Relaxed structures: InAl2BP4

In InAl2BP4, one P atom in 16 (site 4 of 4) was replaced by Si or Sn. All runs used one cell of 32 atoms, in which the atoms and the lattice relaxed.

InAl2BP4 (Pm), relaxed in r2SCAN+rVV10:
{"group": "Pm", "cell": {"a": 6.577, "b": 3.755, "c": 6.646, "beta": 110.38}, "sites": [["Al", "1a", 0.0015, 0, 0.9991], ["Al", "1b", 0.998, 0.5, 0.4984], ["B", "1a", 0.5036, 0, 0.4963], ["In", "1b", 0.495, 0.5, 0.9954], ["P", "1a", 0.3788, 0, 0.1745], ["P", "1a", 0.8425, 0, 0.614], ["P", "1b", 0.3893, 0.5, 0.5924], ["P", "1b", 0.8913, 0.5, 0.1299]]}

Si substituting for P (site 4 of 4) in InAl2BP4 (Pm), 1 in 16, relaxed in r2SCAN:
32
Lattice="-4.3866 0 -6.1232 -2.3196 -7.4799 6.2133 -2.3196 7.4799 6.2133" pbc="T T T"
In -5.502 -1.87 -2.951
In -5.496 1.844 -2.984
Al -3.35 1.854 0.04
Al -3.423 -1.87 0.093
Al -6.694 3.743 0.084
P -4.472 3.725 1.01
P -4.506 -3.754 1.059
P -4.506 0.014 1.059
B -4.499 -3.763 3.14
B -4.499 0.023 3.14
B -4.457 3.715 3.112
In -7.839 -1.87 3.226
In -7.816 1.896 3.23
P -5.367 -5.623 3.838
P -5.367 1.883 3.838
Si -5.306 5.61 3.814
P -2.635 -3.735 3.879
P -5.393 -1.87 3.851
P -2.635 -0.005 3.879
P -2.592 3.718 3.872
Al -2.324 -3.747 6.214
Al -2.324 0.007 6.214
Al -5.675 -1.87 6.266
Al -9.013 -0.003 6.297
Al -5.67 1.886 6.254
P -3.457 -5.621 6.905
P -3.457 -1.87 6.902
P -3.457 1.882 6.905
P -3.479 5.61 6.891
P -6.792 0.015 7.223
B -6.777 0.025 9.325
P -4.912 0.022 10.085

Si substituting for P (site 4 of 4) in InAl2BP4 (Pm), 1 in 16, relaxed in PBEsol:
32
Lattice="-4.3743 0 -6.0999 -2.3125 -7.4286 6.1893 -2.3125 7.4286 6.1893" pbc="T T T"
In -5.474 1.828 -2.964
In -5.474 -1.857 -2.935
Al -3.345 1.837 0.032
Al -6.682 -3.722 0.088
Al -3.425 -1.857 0.075
Al -6.682 0.007 0.088
Al -6.669 3.72 0.084
P -4.46 3.696 1.018
P -4.495 -3.727 1.069
P -4.495 0.013 1.069
B -4.494 -3.732 3.128
B -4.494 0.017 3.128
B -4.446 3.673 3.093
In -7.813 -1.857 3.221
In -7.786 1.887 3.226
P -5.335 -5.581 3.813
P -5.364 -1.857 3.827
P -5.335 1.867 3.813
Si -5.27 5.571 3.786
P -2.638 -3.705 3.86
P -2.638 -0.009 3.86
P -2.595 3.689 3.854
Al -5.663 -1.857 6.238
Al -5.658 1.877 6.221
Al -8.981 -0.006 6.273
P -3.452 -5.583 6.885
P -3.45 -1.857 6.881
P -3.452 1.869 6.885
P -3.482 5.571 6.868
P -6.773 0.018 7.208
B -6.758 0.041 9.282
P -4.907 0.026 10.044

Si substituting for P (site 4 of 4) in InAl2BP4 (Pm), 1 in 16, relaxed in r2SCAN+rVV10:
32
Lattice="-4.3784 0 -6.1086 -2.3171 -7.4569 6.1999 -2.3171 7.4569 6.1999" pbc="T T T"
In -5.484 1.837 -2.974
In -5.491 -1.864 -2.943
Al -3.346 1.848 0.039
Al -3.421 -1.864 0.09
Al -6.681 3.732 0.084
P -4.466 3.713 1.009
P -4.501 -3.743 1.059
P -4.501 0.014 1.059
B -4.495 -3.75 3.135
B -4.495 0.022 3.135
B -4.452 3.701 3.105
In -7.825 -1.864 3.223
In -7.801 1.891 3.226
P -5.357 -5.605 3.83
P -5.383 -1.864 3.843
P -5.357 1.877 3.83
Si -5.296 5.593 3.805
P -2.632 -3.723 3.87
P -2.632 -0.005 3.87
P -2.589 3.705 3.863
Al -2.319 -3.735 6.2
Al -2.319 0.007 6.2
Al -5.663 1.881 6.239
Al -5.668 -1.864 6.251
Al -8.998 -0.003 6.284
P -3.454 -5.605 6.892
P -3.454 -1.864 6.889
P -3.454 1.876 6.892
P -3.478 5.593 6.876
P -6.783 0.016 7.208
B -6.769 0.028 9.305
P -4.906 0.023 10.063

Sn substituting for P (site 4 of 4) in InAl2BP4 (Pm), 1 in 16, spin-polarized, relaxed in r2SCAN:
32
Lattice="-4.366 0 -6.1045 -2.3526 -7.6027 6.2259 -2.3526 7.6027 6.2259" pbc="T T T"
In -5.479 1.849 -2.947
Al -3.341 1.867 0.038
Al -6.702 3.777 0.096
Al -3.49 -1.901 0.296
P -4.459 3.752 0.996
P -4.535 -3.843 1.115
P -4.535 0.042 1.115
B -4.41 3.611 3.081
B -4.553 -3.85 3.193
In -1.338 -1.901 3.154
B -4.553 0.049 3.193
In -7.893 -1.901 3.271
In -7.831 1.952 3.278
P -5.371 -5.695 3.849
P -5.371 1.894 3.849
Sn -5.318 5.702 3.821
P -2.678 -3.833 3.902
P -5.441 -1.901 3.891
P -2.678 0.032 3.902
P -2.559 3.744 3.86
Al -2.379 -3.809 6.241
Al -2.379 0.007 6.241
Al -5.711 -1.901 6.3
Al -9.054 0.025 6.322
Al -5.694 1.934 6.264
P -3.483 -5.72 6.927
P -3.484 -1.901 6.92
P -3.483 1.919 6.927
P -3.498 5.702 6.857
P -6.812 0.049 7.221
B -6.762 0.191 9.307
P -4.912 0.057 10.086

Sn substituting for P (site 4 of 4) in InAl2BP4 (Pm), 1 in 16, spin-polarized, relaxed in PBEsol:
32
Lattice="-4.3603 0 -6.089 -2.3403 -7.543 6.2034 -2.3403 7.543 6.2034" pbc="T T T"
In -5.459 1.825 -2.938
Al -3.338 1.843 0.029
Al -6.677 3.749 0.091
Al -3.48 -1.886 0.27
P -4.447 3.719 1.002
P -4.524 -3.811 1.125
P -4.524 0.04 1.125
In -1.307 -1.886 3.133
B -4.394 3.567 3.059
B -4.55 -3.803 3.179
B -4.55 0.031 3.179
In -7.866 -1.886 3.258
In -7.799 1.947 3.266
P -5.343 -5.645 3.825
P -5.343 1.873 3.825
P -2.561 3.709 3.842
Sn -5.287 5.657 3.803
P -2.684 -3.795 3.882
P -5.411 -1.886 3.865
P -2.684 0.024 3.882
Al -2.354 -3.777 6.213
Al -2.354 0.005 6.213
Al -5.678 1.928 6.232
Al -5.697 -1.886 6.275
Al -9.017 0.023 6.294
P -3.488 5.657 6.829
P -3.472 -5.673 6.907
P -3.474 -1.886 6.899
P -3.472 1.901 6.907
P -6.787 0.053 7.205
B -6.734 0.205 9.263
P -4.901 0.063 10.046

Sn substituting for P (site 4 of 4) in InAl2BP4 (Pm), 1 in 16, spin-polarized, relaxed in r2SCAN+rVV10:
32
Lattice="-4.3574 0 -6.0895 -2.3492 -7.5797 6.2114 -2.3492 7.5797 6.2114" pbc="T T T"
In -5.466 1.841 -2.937
Al -3.336 1.859 0.037
Al -6.688 3.766 0.097
Al -3.485 -1.895 0.292
P -4.451 3.741 0.994
P -4.528 -3.832 1.115
P -4.528 0.042 1.115
In -1.332 -1.895 3.146
B -4.402 3.597 3.073
B -4.549 -3.833 3.187
B -4.549 0.044 3.187
In -7.878 -1.895 3.266
In -7.815 1.949 3.274
P -5.361 -5.677 3.84
P -5.361 1.887 3.84
Sn -5.307 5.685 3.81
P -2.676 -3.82 3.893
P -5.43 -1.895 3.881
P -2.676 0.03 3.893
P -2.554 3.732 3.85
Al -2.373 -3.797 6.226
Al -2.373 0.007 6.226
Al -5.686 1.931 6.248
Al -5.703 -1.895 6.286
Al -9.037 0.024 6.308
P -3.494 5.685 6.84
P -3.479 -5.703 6.913
P -3.479 -1.895 6.905
P -3.479 1.913 6.913
P -6.8 0.049 7.205
B -6.751 0.193 9.285
P -4.904 0.058 10.062
